Computed properties of DyY (P-6m2)

The starting structure is that of Dy (P6_3/mmc), with half of the Dy replaced by Y in one ordered arrangement.

How was it computed?
VASP relaxed the cell in LDA, with PBE PAW potentials (Y_sv, Dy), a 500 eV cutoff, Gaussian smearing of 0.1 eV. That geometry also served for all-electron LDA (VWN) (FLEUR). A copy was also relaxed with the machine-learned potential PET-OMat-S.

Computing times, on virtual CPUs of a shared server
Method | k-points | One run
LDA (VASP) | 12×12×6 | not given
LDA (VWN) (FLEUR) | 12×12×6 | 17 min on 1 CPU
PET-OMat-S | n/a | under 1 s on 1 CPU
One run is the wall time to compute the 2-atom cell from scratch, at fixed geometry with those k-points, plus any analysis of its bands, orbitals and charges, which differs between methods.

The density of states is a broadened average over interpolated bands, and can be 20% or more from the value at the Fermi level itself. LDA: Without U the 4f levels lie too near the Fermi level. LDA (VWN): The open 4f shell is treated as ordinary bands, which puts it at or too near the Fermi level, so gaps aren't realistic. The Fermi velocity is from interpolated bands, which at times puts it 10 to 20% too low. The spins were started parallel, and another order may lie lower.

Where are the atoms?
The crystal is hexagonal (P-6m2). Its primitive cell in extended XYZ format, in Å:
2
Lattice="3.4785 0 0 -1.7393 3.0125 0 0 0 5.5015" pbc="T T T"
Y 0 2.008 2.751
Dy 0 0 0

What does the calculation predict?
Property | LDA | PET-OMat-S | LDA (VWN)
Formation energy (eV/atom) | 0.001 | 0.001 | n/a
Spin moment per atom (μB) | 2.32 | n/a | 2.34
Volume per atom (Å³) | 28.82 | 32.39 | n/a
Bulk modulus (GPa) | n/a | 36 | n/a
Density of states at E_F (states/eV per atom) | 5.87 | n/a | 6.58
Mean Fermi velocity (10⁵ m/s) | 0.8 | n/a | 0.7

It has no band gap in LDA, and the states at the Fermi level are mainly Dy f.

What is known of its stability?
At 0 K, PET-OMat-S finds no imaginary vibration in a supercell of 64 atoms.